Relaxed structures: CuAlO2

Biaxial strain was applied to CuAlO2 in the (11-20) plane. Positive strain is tensile. The atoms and the rest of the lattice relaxed, so that the only stress is the imposed one.

CuAlO2 (R-3m), -1% biaxial strain in the (11-20) plane, relaxed in r2SCAN (VASP):
{"group": "C2/m", "cell": {"a": 4.875, "b": 2.859, "c": 5.832, "beta": 106.18}, "sites": [["Al", "2d", 0, 0.5, 0.5], ["Cu", "2a", 0, 0, 0], ["O", "4i", 0.1098, 0, 0.3299]]}

CuAlO2 (R-3m), -1% biaxial strain in the (11-20) plane, relaxed in PBEsol (VASP):
{"group": "C2/m", "cell": {"a": 4.888, "b": 2.868, "c": 5.818, "beta": 106.26}, "sites": [["Al", "2d", 0, 0.5, 0.5], ["Cu", "2a", 0, 0, 0], ["O", "4i", 0.1094, 0, 0.329]]}

CuAlO2 (R-3m), -2% biaxial strain in the (11-20) plane, relaxed in r2SCAN (VASP):
{"group": "C2/m", "cell": {"a": 4.826, "b": 2.876, "c": 5.773, "beta": 106.18}, "sites": [["Al", "2d", 0, 0.5, 0.5], ["Cu", "2a", 0, 0, 0], ["O", "4i", 0.1095, 0, 0.3301]]}

CuAlO2 (R-3m), -2% biaxial strain in the (11-20) plane, relaxed in PBEsol (VASP):
{"group": "C2/m", "cell": {"a": 4.839, "b": 2.887, "c": 5.76, "beta": 106.26}, "sites": [["Al", "2d", 0, 0.5, 0.5], ["Cu", "2a", 0, 0, 0], ["O", "4i", 0.109, 0, 0.3293]]}

CuAlO2 (R-3m), -3% biaxial strain in the (11-20) plane, relaxed in r2SCAN (VASP):
{"group": "C2/m", "cell": {"a": 4.777, "b": 2.896, "c": 5.714, "beta": 106.18}, "sites": [["Al", "2d", 0, 0.5, 0.5], ["Cu", "2a", 0, 0, 0], ["O", "4i", 0.109, 0, 0.3303]]}

CuAlO2 (R-3m), -3% biaxial strain in the (11-20) plane, relaxed in PBEsol (VASP):
{"group": "C2/m", "cell": {"a": 4.789, "b": 2.907, "c": 5.701, "beta": 106.26}, "sites": [["Al", "2d", 0, 0.5, 0.5], ["Cu", "2a", 0, 0, 0], ["O", "4i", 0.1084, 0, 0.3297]]}

CuAlO2 (R-3m), -3% biaxial strain in the (11-20) plane, other dimensions held, relaxed in r2SCAN (VASP):
{"group": "C2/m", "cell": {"a": 4.777, "b": 2.843, "c": 5.714, "beta": 106.18}, "sites": [["Al", "2d", 0, 0.5, 0.5], ["Cu", "2a", 0, 0, 0], ["O", "4i", 0.109, 0, 0.3296]]}

CuAlO2 (R-3m), -3% biaxial strain in the (11-20) plane, other dimensions held, relaxed in PBEsol (VASP):
{"group": "C2/m", "cell": {"a": 4.789, "b": 2.851, "c": 5.701, "beta": 106.26}, "sites": [["Al", "2d", 0, 0.5, 0.5], ["Cu", "2a", 0, 0, 0], ["O", "4i", 0.1085, 0, 0.3289]]}
